Relaxed structures: UMoC2

Films of UMoC2 with (001) faces were cut to different thicknesses. Each has the bulk's composition, and bare surfaces. The in-plane lattice was held at the bulk's, and all atoms relaxed.

The (001) surface of UMoC2 (Pnma), 5.5 Å film, relaxed in r2SCAN:
8
Lattice="5.6266 0 0 0 3.2178 0 0 0 18.3366" pbc="T T F"
C 4.168 0.804 6.78
Mo 3.354 2.413 7.588
U 0.438 0.804 7.971
C 1.851 2.413 9.178
C 4.664 2.413 9.158
U 3.251 0.804 10.366
Mo 0.541 2.413 10.748
C 1.355 0.804 11.557

The (001) surface of UMoC2 (Pnma), 5.5 Å film, relaxed in PBEsol:
8
Lattice="5.5849 0 0 0 3.1735 0 0 0 18.3366" pbc="T T F"
C 4.144 0.793 6.78
Mo 3.318 2.38 7.606
U 0.433 0.793 7.986
C 1.843 2.38 9.186
C 4.636 2.38 9.15
U 3.226 0.793 10.351
Mo 0.525 2.38 10.731
C 1.351 0.793 11.557

The (001) surface of UMoC2 (Pnma), 11.0 Å film, relaxed in r2SCAN:
16
Lattice="5.6266 0 0 0 3.2178 0 0 0 23.8335" pbc="T T F"
C 4.167 0.804 6.769
Mo 3.35 2.413 7.563
U 0.458 0.804 7.989
C 4.717 2.413 9.072
C 1.856 2.413 9.15
U 3.246 0.804 10.35
Mo 0.439 2.413 10.815
C 1.408 0.804 11.835
C 4.219 2.413 11.998
Mo 5.188 0.804 13.018
U 2.38 2.413 13.484
C 3.771 0.804 14.683
C 0.91 0.804 14.761
U 5.169 2.413 15.845
Mo 2.277 0.804 16.27
C 1.459 2.413 17.065

The (001) surface of UMoC2 (Pnma), 11.0 Å film, relaxed in PBEsol:
16
Lattice="5.5849 0 0 0 3.1735 0 0 0 23.8335" pbc="T T F"
C 4.142 0.793 6.784
Mo 3.312 2.38 7.598
U 0.451 0.793 8.004
C 4.678 2.38 9.09
C 1.831 2.38 9.164
U 3.229 0.793 10.361
Mo 0.441 2.38 10.809
C 1.395 0.793 11.84
C 4.19 2.38 11.994
Mo 5.144 0.793 13.024
U 2.356 2.38 13.473
C 0.907 0.793 14.743
C 3.754 0.793 14.669
U 5.134 2.38 15.829
Mo 2.273 0.793 16.236
C 1.443 2.38 17.049

The (001) surface of UMoC2 (Pnma), 16.5 Å film, relaxed in r2SCAN:
24
Lattice="5.6266 0 0 0 3.2178 0 0 0 29.3304" pbc="T T F"
C 4.169 0.804 6.755
Mo 3.351 2.413 7.55
U 0.46 0.804 7.975
C 1.856 2.413 9.136
C 4.717 2.413 9.058
U 3.245 0.804 10.344
Mo 0.438 2.413 10.801
C 1.405 0.804 11.823
C 4.212 2.413 11.986
Mo 5.188 0.804 13.012
U 2.365 2.413 13.487
C 3.726 0.804 14.599
C 0.912 0.804 14.731
U 5.178 2.413 15.843
Mo 2.375 0.804 16.319
C 1.399 2.413 17.344
C 4.218 0.804 17.507
Mo 3.251 2.413 18.53
U 0.431 0.804 18.986
C 4.669 2.413 20.194
C 1.903 2.413 20.272
U 3.273 0.804 21.356
Mo 0.538 2.413 21.78
C 1.355 0.804 22.576

The (001) surface of UMoC2 (Pnma), 16.5 Å film, relaxed in PBEsol:
24
Lattice="5.5849 0 0 0 3.1735 0 0 0 29.3304" pbc="T T F"
C 4.143 0.793 6.782
Mo 3.314 2.38 7.595
U 0.453 0.793 8.002
C 4.677 2.38 9.088
C 1.831 2.38 9.162
U 3.229 0.793 10.364
Mo 0.44 2.38 10.808
C 1.393 0.793 11.838
C 4.186 2.38 11.995
Mo 5.148 0.793 13.03
U 2.346 2.38 13.483
C 3.711 0.793 14.609
C 0.919 0.793 14.721
U 5.138 2.38 15.847
Mo 2.355 0.793 16.301
C 1.394 2.38 17.335
C 4.185 0.793 17.492
Mo 3.232 2.38 18.523
U 0.436 0.793 18.966
C 1.885 2.38 20.242
C 4.623 2.38 20.169
U 3.245 0.793 21.328
Mo 0.521 2.38 21.735
C 1.351 0.793 22.549
